Relaxed structures: KC8

In KC8, every K atom was replaced by Na, Rb, Cs or Ba. Each began in the structure of KC8, and the atoms and the lattice relaxed within its symmetry.

KC8 (Fddd), relaxed in PBE (VASP):
{"group": "Fddd", "origin": 2, "cell": {"a": 4.979, "b": 8.624, "c": 21.49}, "sites": [["C", "32h", 0.1248, 0.2917, 0.5], ["C", "32h", 0.125, 0.2916, 0.001], ["K", "8b", 0.125, 0.125, 0.625]]}

KC8 (Fddd), relaxed in RPBE (SIESTA):
{"group": "Fddd", "origin": 2, "cell": {"a": 5.045, "b": 8.739, "c": 21.735}, "sites": [["C", "32h", 0.1248, 0.2917, 0.5], ["C", "32h", 0.1248, 0.2916, 0.2493], ["K", "8b", 0.125, 0.125, 0.625]]}

NaC8 (Fddd), relaxed in RPBE (SIESTA):
{"group": "Fddd", "origin": 2, "cell": {"a": 5.046, "b": 8.741, "c": 18.788}, "sites": [["C", "32h", 0.1246, 0.2918, 0.5], ["C", "32h", 0.1247, 0.2916, 0.2499], ["Na", "8b", 0.125, 0.125, 0.625]]}

RbC8 (Fddd), relaxed in PBE (VASP):
{"group": "Fddd", "origin": 2, "cell": {"a": 4.974, "b": 8.615, "c": 23.058}, "sites": [["C", "32h", 0.125, 0.2917, 0.001], ["C", "32h", 0.125, 0.2916, 0.75], ["Rb", "8b", 0.125, 0.125, 0.625]]}

RbC8 (Fddd), relaxed in RPBE (SIESTA):
{"group": "Fddd", "origin": 2, "cell": {"a": 5.043, "b": 8.736, "c": 23.024}, "sites": [["C", "32h", 0.1249, 0.2917, 0.5], ["C", "32h", 0.125, 0.2916, 0.2492], ["Rb", "8b", 0.125, 0.125, 0.625]]}

CsC8 (Fddd), relaxed in PBE (VASP):
{"group": "Fddd", "origin": 2, "cell": {"a": 4.973, "b": 8.614, "c": 24.358}, "sites": [["C", "32h", 0.1249, 0.2916, 0.75], ["C", "32h", 0.1249, 0.2917, 0.0009], ["Cs", "8b", 0.125, 0.125, 0.625]]}

CsC8 (Fddd), relaxed in RPBE (SIESTA):
{"group": "Fddd", "origin": 2, "cell": {"a": 5.041, "b": 8.732, "c": 24.426}, "sites": [["C", "32h", 0.125, 0.2917, 0.0008], ["C", "32h", 0.125, 0.2917, 0.5], ["Cs", "8b", 0.125, 0.125, 0.625]]}

BaC8 (Fddd), relaxed in RPBE (SIESTA):
{"group": "Fddd", "origin": 2, "cell": {"a": 5.058, "b": 8.764, "c": 20.96}, "sites": [["Ba", "8b", 0.125, 0.125, 0.625], ["C", "32h", 0.1245, 0.2915, 0.2478], ["C", "32h", 0.1246, 0.2918, 0.5]]}

RbC8 (Fddd), held on the lattice of KC8, relaxed in PBE (VASP):
{"group": "Fddd", "origin": 2, "cell": {"a": 4.979, "b": 8.624, "c": 21.489}, "sites": [["C", "32h", 0.1248, 0.2917, 0.5], ["C", "32h", 0.1249, 0.2917, 0.0013], ["Rb", "8b", 0.125, 0.125, 0.625]]}

RbC8 (Fddd), held on the lattice of KC8, relaxed in RPBE (SIESTA):
{"group": "Fddd", "origin": 2, "cell": {"a": 5.045, "b": 8.739, "c": 21.736}, "sites": [["C", "32h", 0.1247, 0.2917, 0.5], ["C", "32h", 0.1249, 0.2916, 0.2489], ["Rb", "8b", 0.125, 0.125, 0.625]]}
